Relaxed structures: Li2GeZrSe4

In Li2GeZrSe4, one Se atom in 16 (next to 1 Ge, 3 Li and 2 Zr) was replaced by P, Cl or Sb. All runs used one cell of 32 atoms, in which the atoms and the lattice relaxed.

P substituting for Se (next to 1 Ge, 3 Li and 2 Zr) in Li2GeZrSe4 (P2/m), 1 in 16, relaxed in r2SCAN:
32
Lattice="4.4794 0 6.4396 -6.7245 7.7223 0.0028 -6.7245 -7.7223 0.0028" pbc="T T T"
Li -6.691 -3.861 0.027
Zr -10.066 -1.937 0.022
Li -13.437 0 0.017
Zr -10.066 1.937 0.022
Li -6.691 3.861 0.027
Se -5.538 -5.777 1.555
Se -2.302 -3.844 1.576
Se -5.545 -1.929 1.557
Se -9.005 0 1.563
Se -2.292 0 1.577
Se -5.545 1.929 1.557
Se -2.302 3.844 1.576
Se -5.538 5.777 1.555
Ge -4.492 -3.863 3.15
Li -7.863 -1.926 3.186
Ge -4.46 0 3.248
Li -7.863 1.926 3.186
Ge -4.492 3.863 3.15
Li -1.083 -1.871 3.31
Li -1.083 1.871 3.31
Ge 2.116 0 3.463
Se -6.671 -3.84 4.845
Se -6.671 3.84 4.845
Se -3.425 -5.8 4.864
Se -3.423 -1.947 4.869
Se -6.663 0 4.865
P 0.105 0 4.861
Se -3.423 1.947 4.869
Se -3.425 5.8 4.864
Zr 1.063 -1.856 6.369
Li -2.285 0 6.425
Zr 1.063 1.856 6.369

P substituting for Se (next to 1 Ge, 3 Li and 2 Zr) in Li2GeZrSe4 (P2/m), 1 in 16, relaxed in PBEsol:
32
Lattice="4.394 0 6.372 -6.6059 7.6248 0.0094 -6.6059 -7.6248 0.0094" pbc="T T T"
Li -6.593 -3.816 0.026
Zr -9.885 -1.917 0.036
Zr -9.885 1.917 0.036
Li -6.593 3.816 0.026
Se -5.459 -5.714 1.562
Se -2.251 -3.78 1.575
Se -5.473 -1.9 1.557
Se -8.858 0 1.593
Se -2.243 0 1.574
Se -5.473 1.9 1.557
Se -2.251 3.78 1.575
Se -5.459 5.714 1.562
Ge -4.404 -3.815 3.159
Li -7.723 -1.904 3.169
Ge -4.397 0 3.198
Li -7.723 1.904 3.169
Ge -4.404 3.815 3.159
Li -1.058 -1.851 3.274
Li -1.058 1.851 3.274
Ge 2.08 0 3.351
Se -3.35 -5.712 4.814
Se -6.572 -3.785 4.794
Se -3.35 -1.92 4.822
Se -6.56 0 4.816
P 0.081 0 4.797
Se -3.35 1.92 4.822
Se -6.572 3.785 4.794
Se -3.35 5.712 4.814
Zr 1.029 -1.831 6.302
Zr 1.029 1.831 6.302
Li -8.808 0 6.39
Li -2.199 0 6.356

Cl substituting for Se (next to 1 Ge, 3 Li and 2 Zr) in Li2GeZrSe4 (P2/m), 1 in 16, relaxed in r2SCAN:
32
Lattice="4.4771 0 6.5287 -6.6969 7.7471 -0.0136 -6.6969 -7.7471 -0.0136" pbc="T T T"
Zr -3.29 -2.068 0.074
Zr -3.29 2.068 0.074
Se -5.51 -1.945 1.55
Se -5.51 1.945 1.55
Se -5.532 -5.819 1.567
Se -8.947 -3.829 1.593
Se -8.966 0 1.596
Se -2.268 0 1.59
Se -8.947 3.829 1.593
Se -5.532 5.819 1.567
Ge -11.093 0 3.025
Li -1.169 -2.002 3.162
Ge -4.464 0 3.188
Li -1.169 2.002 3.162
Ge -4.452 -3.878 3.322
Li -7.778 -1.94 3.301
Li -7.778 1.94 3.301
Ge -4.452 3.878 3.322
Se -3.424 -5.802 4.947
Se 0.045 -3.844 4.932
Se -3.4 -1.913 4.93
Se -6.686 0 4.886
Se -3.4 1.913 4.93
Se 0.045 3.844 4.932
Se -3.424 5.802 4.947
Cl 0.039 0 5.14
Li -2.253 -3.855 6.472
Zr -5.597 -1.891 6.482
Li -2.123 0 6.477
Li 4.464 0 6.519
Zr -5.597 1.891 6.482
Li -2.253 3.855 6.472

Cl substituting for Se (next to 1 Ge, 3 Li and 2 Zr) in Li2GeZrSe4 (P2/m), 1 in 16, relaxed in PBEsol:
32
Lattice="4.3919 0 6.4552 -6.5834 7.6427 -0.0039 -6.5834 -7.6427 -0.0039" pbc="T T T"
Zr -3.234 -2.037 0.072
Zr -3.234 2.037 0.072
Se -5.437 -1.923 1.546
Se -5.437 1.923 1.546
Se -5.461 -5.73 1.569
Se -8.788 -3.773 1.604
Se -8.795 0 1.602
Se -2.222 0 1.589
Se -8.788 3.773 1.604
Se -5.461 5.73 1.569
Li -1.15 -1.954 3.147
Ge -10.892 0 3.076
Li -1.15 1.954 3.147
Ge -4.388 0 3.195
Ge -4.393 -3.819 3.252
Li -7.654 -1.917 3.269
Li -7.654 1.917 3.269
Ge -4.393 3.819 3.252
Se -6.592 0 4.828
Se -3.358 -5.74 4.883
Se 0.024 -3.793 4.864
Se -3.336 -1.885 4.879
Se -3.336 1.885 4.879
Se 0.024 3.793 4.864
Se -3.358 5.74 4.883
Cl 0.049 0 5.068
Li -2.204 -3.817 6.413
Zr -5.519 -1.866 6.428
Li -2.131 0 6.408
Zr -5.519 1.866 6.428
Li -2.204 3.817 6.413
Li 4.376 0 6.454

Sb substituting for Se (next to 1 Ge, 3 Li and 2 Zr) in Li2GeZrSe4 (P2/m), 1 in 16, relaxed in r2SCAN:
32
Lattice="4.5211 0 6.4874 -6.7718 7.8012 -0.0077 -6.7718 -7.8012 -0.0077" pbc="T T T"
Li -6.695 -3.891 0.013
Li 0.013 0 0.045
Li -6.695 3.891 0.013
Li -6.951 0 0.116
Se -5.55 -5.815 1.55
Se -2.313 0 1.547
Se -5.55 5.815 1.55
Se -2.303 -3.92 1.573
Se -5.546 -1.974 1.577
Se -9.116 0 1.592
Se -5.546 1.974 1.577
Se -2.303 3.92 1.573
Ge -4.558 -3.909 3.16
Li -1.14 -2.107 3.16
Li -7.894 -1.933 3.231
Li -7.894 1.933 3.231
Li -1.14 2.107 3.16
Ge -4.558 3.909 3.16
Ge -4.444 0 3.309
Ge 2.26 0 3.479
Sb -0.118 0 4.77
Se -3.428 -5.879 4.897
Se -6.689 -3.864 4.876
Se -3.449 -1.969 4.918
Se -6.687 0 4.901
Se -3.449 1.969 4.918
Se -6.689 3.864 4.876
Se -3.428 5.879 4.897
Zr -5.615 -1.957 6.472
Zr 1.135 -1.933 6.478
Zr 1.135 1.933 6.478
Zr -5.615 1.957 6.472

Sb substituting for Se (next to 1 Ge, 3 Li and 2 Zr) in Li2GeZrSe4 (P2/m), 1 in 16, relaxed in PBEsol:
32
Lattice="4.4263 0 6.4182 -6.6453 7.6896 0.0032 -6.6453 -7.6896 0.0032" pbc="T T T"
Li -6.621 -3.851 0.012
Li -13.267 0 0.016
Li -6.621 3.851 0.012
Li -6.81 0 0.166
Se -5.458 -5.758 1.556
Se -2.25 -3.869 1.586
Se -5.456 -1.937 1.58
Se -8.953 0 1.622
Se -2.237 0 1.56
Se -5.456 1.937 1.58
Se -2.25 3.869 1.586
Se -5.458 5.758 1.556
Li -1.119 -2.071 3.123
Li -1.119 2.071 3.123
Ge -4.458 -3.853 3.202
Li -7.746 -1.902 3.218
Ge -4.39 0 3.218
Li -7.746 1.902 3.218
Ge -4.458 3.853 3.202
Ge 2.13 0 3.317
Se -3.357 -5.78 4.84
Se -6.588 -3.812 4.84
Se -6.569 0 4.842
Sb -0.168 0 4.75
Se -6.588 3.812 4.84
Se -3.357 5.78 4.84
Se -3.36 -1.95 4.86
Se -3.36 1.95 4.86
Zr -5.499 -1.927 6.415
Zr 1.13 -1.911 6.419
Zr -5.499 1.927 6.415
Zr 1.13 1.911 6.419
